Monoclinic Sr2GeTe4 from first principles

This crystal was modelled from Ba2SiTe4 (P21/m) by replacing Si by Ge, then replacing Ba by Sr.

How was it computed?
Structure relaxed by r2SCAN in our DFT code. Also run on that structure: the hybrid HSE06 (VASP). Relaxed separately: PBEsol (our DFT code).

Computing times, on virtual CPUs of a shared AMD EPYC server
Method | k-points | One run
r2SCAN (our DFT code) | 5×4×4 | 3 min on 2 CPUs
r2SCAN (GPAW) | 5×4×4 | not given
PBEsol (our DFT code) | 5×4×4 | 77 s on 2 CPUs
mTASK (VASP) | 5×4×4 | not given
r2SCAN+SOC (our DFT code) | 5×4×4 | 3.5 min on 8 CPUs
HSE06 (VASP) | 3×3×2 | not given
DD-r2SCANH (VASP) | 3×3×2 | not given
One run is the wall time to compute the 14-atom cell from scratch, at fixed geometry with those k-points, plus any analysis of its bands, orbitals and charges, which differs between methods. One run of DD-r2SCANH (VASP) leaves out the run for its permittivity.

A machine-learned potential finds that this structure, once disturbed, distorts and gains at least 17 meV per atom. Spin-orbit coupling is left out of the properties listed below, though the crystal holds Te.

Where are the atoms?
data_Sr2GeTe4
_symmetry_space_group_name_H-M 'P21/m'
_symmetry_Int_Tables_number 11
_cell_length_a 7.617
_cell_length_b 7.663
_cell_length_c 8.976
_cell_angle_alpha 90
_cell_angle_beta 107.24
_cell_angle_gamma 90
loop_
_atom_site_label
_atom_site_fract_x
_atom_site_fract_y
_atom_site_fract_z
Ge1 0.7677 0.25 0.1912
Te1 0.591 0.25 0.3968
Te2 0.4145 0.75 0.1012
Te3 0.0025 0.0065 0.7502
Sr1 0.2422 0.25 0.0634
Sr2 0.235 0.25 0.556

What does the calculation predict?
Property | Method and value
Band gap (eV) | r2SCAN gives 0.59, HSE06 gives 0.95, PBEsol gives 0.02
Formation energy (eV/atom) | r2SCAN gives −1.119, PBEsol gives −0.922
Volume per atom (Å³) | r2SCAN gives 35.74, PBEsol gives 33.68
Harmonic-mean electron mass (m_e) | r2SCAN gives 0.448

In r2SCAN the gap is indirect; the valence edge is mainly Te p; the conduction edge is mainly Te p and Ge s. mTASK in the program VASP disagrees on the band gap, giving 1.30 eV. The hybrid DD-r2SCANH in the program VASP disagrees on the band gap, giving 1.21 eV.

What is known of its stability?
At 0 K, PBEsol finds it unstable, with imaginary vibration at the zone centre (down to 44i cm⁻¹).